Crystal record: Cu2NiF6 (P42/mnm)

The starting structure is that of Li2CuF6 (P42/mnm), with Cu replaced by Ni, and Li replaced by Cu.

Method
VASP relaxed the atoms and the lattice in PBE+U, with PBE PAW potentials (F, Ni_pv, Cu), a 520 eV cutoff, Gaussian smearing of 0.05 eV, U = 6.2 eV on Ni d and 5×5×3 k-points along the computed cell's own vectors. r2SCAN was run once at that geometry, with no U, from the same starting spins. The spins are collinear and spin–orbit coupling is left out, so no moment has an orbital part. An atom's moment is the part within a sphere round it, so the atoms' moments needn't add up to the cell's. In a test, such moments on V to Ni lay typically 0.2 to 0.4 μB from measured ordered moments. In a test, a search of spin orders like the one below ended with antiparallel spins for three in four known antiferromagnets, and with parallel ones for seven in eight ferromagnets.

Computing times, on virtual CPUs of a shared Intel Xeon server
Method | k-points | Work | Runs | Total CPU time
PBE+U (VASP) | 5×5×3 | 1 cell of 18 atoms, relaxed | 14 | 3.3 h
r2SCAN (VASP) | 5×5×3 | 1 cell of 18 atoms, fixed geometry | 1 | 3.2 h
A total includes any relaxation, mostly from another method's geometry, and further runs for band edges, spin states, other properties or references, whose cells and meshes can differ.

In a metal, r2SCAN tends to overstate moments. The PBE+U formation energy is against the pure elements, each relaxed by the same method but with no U on Ni. It includes the fitted corrections of Wang et al. (2021) that the Materials Project uses: −0.462 eV for each F and −2.541 eV for each Ni. In a test on known compounds, such values lay typically 0.05 eV per atom from measured enthalpies, and over 0.18 in one case of ten. It doesn't show whether the crystal is stable against other compounds.

Structure
The crystal is tetragonal (P42/mnm). Its 18-atom cell in JSON:
{"lattice_angstrom": [[4.7314, 0.0, 0.0], [0.0, 4.7314, 0.0], [0.0, 0.0, 9.4022]], "species": ["F", "F", "F", "F", "F", "F", "F", "F", "F", "F", "F", "F", "Ni", "Ni", "Cu", "Cu", "Cu", "Cu"], "fractional": [[0.6963, 0.3037, 0.167], [0.6963, 0.3037, 0.833], [0.6977, 0.3023, 0.5], [0.8023, 0.8023, 0.0], [0.8037, 0.8037, 0.333], [0.8037, 0.8037, 0.667], [0.1963, 0.1963, 0.333], [0.1963, 0.1963, 0.667], [0.1977, 0.1977, 0.0], [0.3023, 0.6977, 0.5], [0.3037, 0.6963, 0.167], [0.3037, 0.6963, 0.833], [0.5, 0.5, 0.0], [0.0, 0.0, 0.5], [0.5, 0.5, 0.3329], [0.5, 0.5, 0.6671], [0.0, 0.0, 0.1671], [0.0, 0.0, 0.8329]]}

Spin moments in μB, in the same order of atoms:
PBE+U: −0.06 −0.06 −0.06 −0.06 −0.06 −0.06 −0.06 −0.06 −0.06 −0.06 −0.06 −0.06 1.83 1.83 −0.73 −0.73 −0.73 −0.73
r2SCAN: −0.04 −0.04 −0.01 −0.01 −0.04 −0.04 −0.04 −0.04 −0.01 −0.01 −0.04 −0.04 1.73 1.73 −0.77 −0.77 −0.77 −0.77

Results
Property | Method and value
Net spin moment of the 18-atom cell | PBE+U gives 0.00 μB, r2SCAN gives 0.00 μB
Formation energy | PBE+U gives −1.978 eV/atom
Volume | PBE+U gives 11.69 Å³ per atom

In PBE+U the state given has antiparallel spins that cancel, and no gap or one of under 0.1 eV. Its spins started with sizes of 3 μB on Ni and 1 μB on Cu. The crystal was first relaxed from a start with parallel spins, and two other patterns of signs were then tried at that geometry. The lower lay 13 meV per atom of Cu or Ni below the first state, so it was relaxed in its turn and is the one given. The first had parallel spins, with a net moment of 8.00 μB for this cell. An order that wasn't tried may lie lower. The relaxation kept the symmetry of the atoms and their starting spins. Any distortions of under 0.02 Å were then averaged out.